Relaxed structures: MgZr2ScRu2

The Zr and Sc atoms of MgZr2ScRu2 were arranged in different patterns on the sites that they share. All patterns used one cell of 12 atoms with 6 of these sites, and the atoms and the lattice relaxed.

MgZr2ScRu2 (I4/mmm), relaxed in PBEsol (VASP):
{"group": "I4/mmm", "cell": {"a": 4.571, "c": 21.255}, "sites": [["Mg", "4d", 0, 0.5, 0.25], ["Ru", "8g", 0, 0.5, 0.0773], ["Sc", "4e", 0, 0, 0.1505], ["Zr", "2a", 0, 0, 0], ["Zr", "2b", 0, 0, 0.5], ["Zr", "4e", 0, 0, 0.351]]}

MgZr2ScRu2 (P4/mmm), relaxed in r2SCAN (VASP):
{"group": "P4/mmm", "cell": {"a": 3.302, "c": 10.313}, "sites": [["Mg", "1c", 0.5, 0.5, 0], ["Ru", "2h", 0.5, 0.5, 0.3355], ["Sc", "1b", 0, 0, 0.5], ["Zr", "2g", 0, 0, 0.1947]]}

MgZr2ScRu2 (P4/mmm), relaxed in PBEsol (VASP):
{"group": "P4/mmm", "cell": {"a": 3.266, "c": 10.251}, "sites": [["Mg", "1c", 0.5, 0.5, 0], ["Ru", "2h", 0.5, 0.5, 0.337], ["Sc", "1b", 0, 0, 0.5], ["Zr", "2g", 0, 0, 0.1952]]}

MgZr2ScRu2 (P4mm), relaxed in r2SCAN (VASP):
{"group": "P4mm", "cell": {"a": 3.26, "c": 10.71}, "sites": [["Mg", "1a", 0, 0, 0.5002], ["Ru", "1a", 0, 0, 0.1527], ["Ru", "1a", 0, 0, 0.8457], ["Sc", "1b", 0.5, 0.5, 0.7009], ["Zr", "1b", 0.5, 0.5, 0.3013], ["Zr", "1b", 0.5, 0.5, 0.9962]]}

MgZr2ScRu2 (P4mm), relaxed in PBEsol (VASP):
{"group": "P4mm", "cell": {"a": 3.22, "c": 10.726}, "sites": [["Mg", "1a", 0, 0, 0.5], ["Ru", "1a", 0, 0, 0.1508], ["Ru", "1a", 0, 0, 0.8464], ["Sc", "1b", 0.5, 0.5, 0.7032], ["Zr", "1b", 0.5, 0.5, 0.2997], ["Zr", "1b", 0.5, 0.5, 0.9968]]}
